Relaxed structures: BaO

Superlattices of BaO and SrO were built with (11-20) interfaces. Each has n planes of Ba and then n of Sr, and n was varied. Each stands free: its atoms and lattice relaxed, so the two kinds of layer share one in-plane lattice. The two pure crystals are given unstrained, in the same structure.

BaSrO2 (Pmma), 1 + 1 superlattice, relaxed in r2SCAN (VASP):
{"group": "Pmma", "cell": {"a": 6.435, "b": 3.682, "c": 6.373}, "sites": [["Ba", "2f", 0.25, 0.5, 0.8331], ["O", "2a", 0, 0, 0], ["O", "2d", 0, 0.5, 0.5], ["Sr", "2e", 0.25, 0, 0.3342]]}

BaSrO2 (Pmma), 1 + 1 superlattice, relaxed in PBEsol (VASP):
{"group": "Pmma", "cell": {"a": 6.37, "b": 3.648, "c": 6.319}, "sites": [["Ba", "2f", 0.25, 0.5, 0.833], ["O", "2a", 0, 0, 0], ["O", "2d", 0, 0.5, 0.5], ["Sr", "2e", 0.25, 0, 0.3343]]}

BaSrO2 (Pbcm), 2 + 2 superlattice, relaxed in r2SCAN (VASP):
{"group": "Pbcm", "cell": {"a": 7.417, "b": 6.318, "c": 6.398}, "sites": [["Ba", "4d", 0.1302, 0.0831, 0.25], ["O", "4c", 0.1437, 0.75, 0], ["O", "4c", 0.3877, 0.25, 0], ["Sr", "4d", 0.3812, 0.5849, 0.25]]}

BaSrO2 (Pbcm), 2 + 2 superlattice, relaxed in PBEsol (VASP):
{"group": "Pbcm", "cell": {"a": 7.349, "b": 6.265, "c": 6.334}, "sites": [["Ba", "4d", 0.1297, 0.0833, 0.25], ["O", "4c", 0.1433, 0.75, 0], ["O", "4c", 0.3868, 0.25, 0], ["Sr", "4d", 0.3809, 0.5846, 0.25]]}

BaSrO2 (Pbcm), 2 + 2 superlattice, relaxed in WC (SIESTA):
{"group": "Pbcm", "cell": {"a": 7.343, "b": 6.268, "c": 6.327}, "sites": [["Ba", "4d", 0.1297, 0.084, 0.25], ["O", "4c", 0.1435, 0.75, 0], ["O", "4c", 0.3877, 0.25, 0], ["Sr", "4d", 0.3812, 0.585, 0.25]]}
